Relaxed structures: RhPdZnGa

The outermost plane of Ga on both faces of a (110) film of RhPdZnGa was replaced by Al, Cd or Sn. The film has 16 atoms in its cell. They relaxed, at the in-plane lattice that an earlier step gave it.

A (110) film of RhPdZnGa, about 8 Å thick, relaxed in PBEsol:
16
Lattice="6.0074 0 0 0 4.2479 0 0 0 19.3718" pbc="T T F"
Zn 4.482 0 6.331
Ga 1.552 0 6.395
Pd 0.021 2.124 6.59
Rh 2.993 2.124 6.644
Pd 2.997 0 8.643
Rh 5.991 0 8.602
Ga 4.494 2.124 8.644
Zn 1.499 2.124 8.658
Ga 1.491 0 10.728
Zn 4.503 0 10.714
Pd 6.001 2.124 10.728
Rh 2.987 2.124 10.77
Rh 5.997 0 12.728
Pd 3.025 0 12.781
Zn 1.478 2.124 13.04
Ga 4.556 2.124 12.977

A (110) film of RhPdZnGa, about 8 Å thick, with Al for the outermost Ga, relaxed in PBEsol:
16
Lattice="6.0074 0 0 0 4.2479 0 0 0 19.7094" pbc="T T F"
Zn 4.479 0 6.48
Al 1.547 0 6.638
Pd 0.016 2.124 6.752
Rh 3.002 2.124 6.808
Pd 3.001 0 8.813
Rh 5.99 0 8.769
Zn 1.499 2.124 8.81
Ga 4.496 2.124 8.814
Ga 1.492 0 10.896
Zn 4.502 0 10.899
Rh 2.986 2.124 10.941
Pd 6.005 2.124 10.896
Rh 6.006 0 12.902
Pd 3.02 0 12.958
Al 4.55 2.124 13.072
Zn 1.476 2.124 13.23

A (110) film of RhPdZnGa, about 8 Å thick, with Cd for the outermost Ga, relaxed in PBEsol:
16
Lattice="6.0074 0 0 0 4.2479 0 0 0 19.7094" pbc="T T F"
Cd 1.53 0 6.291
Zn 4.493 0 6.511
Rh 3.115 2.124 6.847
Pd 5.936 2.124 6.8
Pd 3.004 0 8.788
Rh 5.968 0 8.793
Zn 1.494 2.124 8.783
Ga 4.498 2.124 8.893
Ga 1.494 0 10.817
Zn 4.498 0 10.926
Pd 0 2.124 10.922
Rh 2.964 2.124 10.917
Rh 0.111 0 12.862
Pd 2.932 0 12.909
Zn 1.489 2.124 13.199
Cd 4.533 2.124 13.419

A (110) film of RhPdZnGa, about 8 Å thick, with Sn for the outermost Ga, relaxed in PBEsol:
16
Lattice="6.0074 0 0 0 4.2479 0 0 0 19.7094" pbc="T T F"
Sn 1.551 0 6.277
Zn 4.492 0 6.498
Pd 5.998 2.124 6.745
Rh 3.017 2.124 6.808
Pd 2.994 0 8.809
Rh 5.993 0 8.771
Zn 1.497 2.124 8.822
Ga 4.494 2.124 8.823
Ga 1.491 0 10.886
Zn 4.501 0 10.887
Rh 2.989 2.124 10.939
Pd 5.998 2.124 10.901
Rh 0.013 0 12.901
Pd 2.994 0 12.964
Zn 1.488 2.124 13.212
Sn 4.555 2.124 13.432
